Monoclinic Hg3Zn5O8 from first principles

Hg3Zn5O8 was derived from Cd3Zn5O8 (Pm; itself made from ZnO by substitution) by replacing Cd by Hg.

How was it computed?
Structure relaxed by PBE in the program Quantum ESPRESSO. Relaxed separately: the machine-learned potential MACE-MPA-0+D3(BJ).

Computing times, on virtual CPUs of a shared server
Method | k-points | One run
PBE (Quantum ESPRESSO) | 4×10×4 | 2.9 min on 16 CPUs
r2SCAN (VASP) | 4×10×4 | not given
MACE-MPA-0+D3(BJ) | n/a | under 1 s on 1 CPU
One run is the wall time to compute the 16-atom cell from scratch, at fixed geometry with those k-points, plus any analysis of its bands, orbitals and charges, which differs between methods.

Where are the atoms?
The crystal is monoclinic (Pm). Its primitive cell in fractional coordinates:
a, b, c = 8.235, 3.36, 8.311 Å; α, β, γ = 90°, 96.58°, 90°
O 0.5734 0.5 0.2874
O 0.281 0 0.0834
O 0.8925 0 0.0087
O 0.4929 0.5 0.8699
O 0.1094 0.5 0.7668
O 0.783 0 0.5824
O 0.38 0 0.5534
O 0.0163 0.5 0.3849
Zn 0.4136 0.5 0.083
Zn 0.095 0 0.9019
Zn 0.3267 0.5 0.6726
Zn 0.9201 0.5 0.5888
Zn 0.5754 0 0.4262
Hg 0.6674 0 0.8179
Hg 0.1818 0 0.3209
Hg 0.8129 0.5 0.1731

Zn has 4 O at 1.95 to 2.04 Å; Hg has 4 O at 2.22 to 2.38 Å.

What does the calculation predict?
Property | Method and value
Formation energy (eV/atom) | PBE gives −0.912, MACE-MPA-0+D3(BJ) gives −1.085
Volume per atom (Å³) | PBE gives 14.28, MACE-MPA-0+D3(BJ) gives 14.07
Bulk modulus (GPa) | MACE-MPA-0+D3(BJ) gives 110

It has no band gap in PBE.

What is known of its stability?
At 0 K, MACE-MPA-0+D3(BJ) finds no imaginary vibration in a supercell of 64 atoms.